Relaxed structures: Mg2Hf2Ti

One point defect at a time was put into Mg2Hf2Ti: Hf vacancy; H interstitial. The perfect cell has 25 atoms. Its lattice was held, and the atoms relaxed.

A neutral Hf vacancy in Mg2Hf2Ti (I4/mmm), 25-atom cell, relaxed in r2SCAN:
{"group": "I4", "cell": {"a": 6.756, "c": 23.258}, "sites": [["Hf", "2a", 0, 0, 0.3907], ["Hf", "8c", 0.103, 0.7, 0.8889], ["Hf", "8c", 0.112, 0.697, 0.7098], ["Mg", "2a", 0, 0, 0.6049], ["Mg", "2a", 0, 0, 0.9974], ["Mg", "8c", 0.1011, 0.697, 0.1027], ["Mg", "8c", 0.1013, 0.7002, 0.4969], ["Ti", "2a", 0, 0, 0.7963], ["Ti", "8c", 0.1063, 0.6877, 0.3016]]}

A neutral Hf vacancy in Mg2Hf2Ti (I4/mmm), 25-atom cell, relaxed in PBEsol:
{"group": "I4", "cell": {"a": 6.71, "c": 22.986}, "sites": [["Hf", "2a", 0, 0, 0.3902], ["Hf", "8c", 0.1011, 0.7001, 0.8884], ["Hf", "8c", 0.1102, 0.6984, 0.7104], ["Mg", "2a", 0, 0, 0.6054], ["Mg", "2a", 0, 0, 0.9969], ["Mg", "8c", 0.1008, 0.698, 0.1037], ["Mg", "8c", 0.1018, 0.7, 0.4964], ["Ti", "2a", 0, 0, 0.7968], ["Ti", "8c", 0.1036, 0.6929, 0.301]]}

A neutral H interstitial in Mg2Hf2Ti (I4/mmm), 25-atom cell, relaxed in r2SCAN:
{"group": "I4", "cell": {"a": 6.756, "c": 23.258}, "sites": [["H", "2a", 0, 0, 0.5069], ["Hf", "2a", 0, 0, 0.178], ["Hf", "2a", 0, 0, 0.9984], ["Hf", "8c", 0.0997, 0.7006, 0.678], ["Hf", "8c", 0.1009, 0.6987, 0.4981], ["Mg", "2a", 0, 0, 0.3886], ["Mg", "2a", 0, 0, 0.7852], ["Mg", "8c", 0.1001, 0.6997, 0.2851], ["Mg", "8c", 0.1004, 0.7001, 0.8913], ["Ti", "2a", 0, 0, 0.5894], ["Ti", "8c", 0.0967, 0.7013, 0.0886]]}

A neutral H interstitial in Mg2Hf2Ti (I4/mmm), 25-atom cell, relaxed in PBEsol:
{"group": "I4", "cell": {"a": 6.71, "c": 22.986}, "sites": [["H", "2a", 0, 0, 0.5057], ["Hf", "2a", 0, 0, 0.1774], ["Hf", "2a", 0, 0, 0.9992], ["Hf", "8c", 0.0998, 0.7006, 0.6776], ["Hf", "8c", 0.1012, 0.6985, 0.4987], ["Mg", "2a", 0, 0, 0.3894], ["Mg", "2a", 0, 0, 0.7847], ["Mg", "8c", 0.1, 0.6997, 0.2846], ["Mg", "8c", 0.1004, 0.7001, 0.8919], ["Ti", "2a", 0, 0, 0.5894], ["Ti", "8c", 0.0973, 0.7009, 0.0886]]}
